Relaxed structures: TiCrAlC

In TiCrAlC, every Cr atom was replaced by Nb, Mo or W. Each began in the structure of TiCrAlC, and the atoms and the lattice relaxed within its symmetry.

TiCrAlC (P-3m1), relaxed in r2SCAN (VASP):
{"group": "P-3m1", "cell": {"a": 2.952, "c": 13.067}, "sites": [["Al", "2d", "1/3", "2/3", 0.7332], ["C", "1a", 0, 0, 0], ["C", "1b", 0, 0, 0.5], ["Cr", "2d", "1/3", "2/3", 0.4219], ["Ti", "2d", "1/3", "2/3", 0.0905]]}

TiCrAlC (P-3m1), relaxed in PBEsol (GPAW):
{"group": "P-3m1", "cell": {"a": 2.937, "c": 13.021}, "sites": [["Al", "2d", "1/3", "2/3", 0.7337], ["C", "1a", 0, 0, 0], ["C", "1b", 0, 0, 0.5], ["Cr", "2d", "1/3", "2/3", 0.4224], ["Ti", "2d", "1/3", "2/3", 0.0902]]}

TiCrAlC (P-3m1), relaxed in LDA (SIESTA):
{"group": "P-3m1", "cell": {"a": 2.916, "c": 12.928}, "sites": [["Al", "2d", "1/3", "2/3", 0.7337], ["C", "1a", 0, 0, 0], ["C", "1b", 0, 0, 0.5], ["Cr", "2d", "1/3", "2/3", 0.4222], ["Ti", "2d", "1/3", "2/3", 0.0904]]}

TiNbAlC (P-3m1), relaxed in LDA (SIESTA):
{"group": "P-3m1", "cell": {"a": 3.049, "c": 13.685}, "sites": [["Al", "2d", "1/3", "2/3", 0.755], ["C", "1a", 0, 0, 0], ["C", "1b", 0, 0, 0.5], ["Nb", "2d", "1/3", "2/3", 0.4096], ["Ti", "2d", "1/3", "2/3", 0.0823]]}

TiMoAlC (P-3m1), relaxed in r2SCAN (VASP):
{"group": "P-3m1", "cell": {"a": 3.036, "c": 13.527}, "sites": [["Al", "2d", "1/3", "2/3", 0.7459], ["C", "1a", 0, 0, 0], ["C", "1b", 0, 0, 0.5], ["Mo", "2d", "1/3", "2/3", 0.4121], ["Ti", "2d", "1/3", "2/3", 0.0858]]}

TiMoAlC (P-3m1), relaxed in LDA (SIESTA):
{"group": "P-3m1", "cell": {"a": 3.003, "c": 13.384}, "sites": [["Al", "2d", "1/3", "2/3", 0.7472], ["C", "1a", 0, 0, 0], ["C", "1b", 0, 0, 0.5], ["Mo", "2d", "1/3", "2/3", 0.4119], ["Ti", "2d", "1/3", "2/3", 0.0853]]}

TiWAlC (P-3m1), relaxed in r2SCAN (VASP):
{"group": "P-3m1", "cell": {"a": 3.024, "c": 13.581}, "sites": [["Al", "2d", "1/3", "2/3", 0.7472], ["C", "1a", 0, 0, 0], ["C", "1b", 0, 0, 0.5], ["Ti", "2d", "1/3", "2/3", 0.0857], ["W", "2d", "1/3", "2/3", 0.4102]]}

TiWAlC (P-3m1), relaxed in PBEsol (GPAW):
{"group": "P-3m1", "cell": {"a": 3.011, "c": 13.53}, "sites": [["Al", "2d", "1/3", "2/3", 0.7479], ["C", "1a", 0, 0, 0], ["C", "1b", 0, 0, 0.5], ["Ti", "2d", "1/3", "2/3", 0.0852], ["W", "2d", "1/3", "2/3", 0.4106]]}

TiWAlC (P-3m1), held on the lattice of TiCrAlC, relaxed in r2SCAN (VASP):
{"group": "P-3m1", "cell": {"a": 2.952, "c": 13.066}, "sites": [["Al", "2d", "1/3", "2/3", 0.7508], ["C", "1a", 0, 0, 0], ["C", "1b", 0, 0, 0.5], ["Ti", "2d", "1/3", "2/3", 0.0879], ["W", "2d", "1/3", "2/3", 0.4066]]}

TiWAlC (P-3m1), held on the lattice of TiCrAlC, relaxed in PBEsol (GPAW):
{"group": "P-3m1", "cell": {"a": 2.937, "c": 13.021}, "sites": [["Al", "2d", "1/3", "2/3", 0.7516], ["C", "1a", 0, 0, 0], ["C", "1b", 0, 0, 0.5], ["Ti", "2d", "1/3", "2/3", 0.0875], ["W", "2d", "1/3", "2/3", 0.4068]]}

TiWAlC (P-3m1), held on the lattice of TiCrAlC, relaxed in LDA (SIESTA):
{"group": "P-3m1", "cell": {"a": 2.916, "c": 12.928}, "sites": [["Al", "2d", "1/3", "2/3", 0.7524], ["C", "1a", 0, 0, 0], ["C", "1b", 0, 0, 0.5], ["Ti", "2d", "1/3", "2/3", 0.0876], ["W", "2d", "1/3", "2/3", 0.4059]]}
